Relaxed structures: Co2AgAl4

Films of Co2AgAl4 with (11-20) faces were cut to different thicknesses. Each has the bulk's composition, and bare surfaces. The in-plane lattice was held at the bulk's, and all atoms relaxed.

The (11-20) surface of Co2AgAl4 (R3m), 4.2 Å film, spin-polarized, relaxed in PBEsol:
21
Lattice="14.6091 -0.0019 0 -0.5295 4.7912 0 0 0 15.7826" pbc="T T F"
Al 10.249 0.187 6.447
Al 12.153 3.724 6.412
Al -0.021 2.469 6.467
Ag 5.972 3.196 6.468
Al 3.387 4.47 6.487
Co 1.986 1.124 6.804
Co 8.24 1.553 6.805
Ag 6.004 0.722 7.891
Al 12.42 1.327 7.891
Al 3.866 2.22 7.891
Al 10.052 2.666 7.891
Co 1.708 3.459 7.891
Co 8.03 4.085 7.891
Al -0.355 4.76 7.891
Co 1.986 1.124 8.979
Co 8.24 1.553 8.977
Al 10.249 0.187 9.336
Al -0.021 2.469 9.315
Ag 5.972 3.196 9.315
Al 3.387 4.47 9.296
Al 12.153 3.724 9.371

The (11-20) surface of Co2AgAl4 (R3m), 5.6 Å film, spin-polarized, relaxed in PBEsol:
28
Lattice="14.6091 -0.0019 0 -0.5295 4.7912 0 0 0 17.174" pbc="T T F"
Al 10.209 0.246 6.423
Al 0.047 2.425 6.426
Al 12.172 3.74 6.389
Ag 5.979 3.131 6.495
Al 3.37 4.504 6.473
Co 1.972 1.062 6.959
Co 8.266 1.564 6.983
Ag 6.042 0.683 7.797
Al 12.422 1.346 7.778
Al 3.794 2.19 7.835
Al 10.046 2.764 7.877
Co 1.71 3.442 7.854
Co 8 4.116 7.893
Al -0.345 4.709 7.895
Al 10.311 0.369 9.297
Co 1.975 1.046 9.32
Co 8.265 1.72 9.281
Al -0.08 2.314 9.279
Al 3.529 4.585 9.339
Ag 5.777 3.079 9.377
Al 12.157 3.742 9.396
Co 1.707 3.457 10.214
Co 8.001 3.959 10.191
Al 0.312 0.03 10.748
Ag 6.244 0.735 10.679
Al 3.634 2.109 10.701
Al 12.436 1.345 10.785
Al 9.944 2.641 10.751

The (11-20) surface of Co2AgAl4 (R3m), 7.0 Å film, spin-polarized, relaxed in PBEsol:
35
Lattice="14.6091 -0.0019 0 -0.5295 4.7912 0 0 0 18.5653" pbc="T T F"
Al 0.038 2.421 6.443
Al 12.162 3.745 6.406
Al 10.156 0.261 6.47
Ag 6.004 3.143 6.468
Al 3.365 4.484 6.457
Co 1.994 1.081 6.957
Co 8.211 1.609 7.014
Ag 6.026 0.649 7.832
Al 12.418 1.34 7.779
Al 3.847 2.192 7.824
Al 10.043 2.75 7.852
Co 1.71 3.424 7.899
Al -0.336 4.735 7.859
Co 8.025 4.09 7.989
Al 10.289 0.351 9.283
Co 1.985 1.089 9.283
Co 8.272 1.65 9.283
Al -0.025 2.376 9.283
Ag 5.934 3.068 9.283
Al 12.163 3.735 9.283
Al 3.397 4.49 9.283
Co 8.025 4.09 10.576
Ag 6.026 0.649 10.734
Al 3.847 2.192 10.741
Al 10.043 2.75 10.713
Co 1.71 3.424 10.666
Al -0.336 4.735 10.706
Al 12.418 1.34 10.786
Co 1.994 1.081 11.608
Co 8.211 1.609 11.551
Al 10.156 0.261 12.096
Al 0.038 2.421 12.122
Ag 6.004 3.143 12.097
Al 3.365 4.484 12.108
Al 12.162 3.745 12.159
